Relaxed structures: IrCo

In IrCo, every Ir atom was replaced by Ru, Rh or Pd. Each began in the structure of IrCo, and the atoms and the lattice relaxed within its symmetry.

IrCo (R-3m), spin-polarized, relaxed in r2SCAN (VASP):
{"group": "R-3m", "cell": {"a": 2.659, "c": 12.571}, "sites": [["Co", "3b", 0, 0, 0.5], ["Ir", "3a", 0, 0, 0]]}

RuCo (R-3m), spin-polarized, relaxed in r2SCAN (VASP):
{"group": "R-3m", "cell": {"a": 2.619, "c": 12.581}, "sites": [["Co", "3b", 0, 0, 0.5], ["Ru", "3a", 0, 0, 0]]}

RhCo (R-3m), spin-polarized, relaxed in r2SCAN (VASP):
{"group": "R-3m", "cell": {"a": 2.632, "c": 12.568}, "sites": [["Co", "3b", 0, 0, 0.5], ["Rh", "3a", 0, 0, 0]]}

PdCo (R-3m), spin-polarized, not the ground state, relaxed in r2SCAN (VASP):
{"group": "R-3m", "cell": {"a": 2.682, "c": 12.849}, "sites": [["Co", "3b", 0, 0, 0.5], ["Pd", "3a", 0, 0, 0]]}
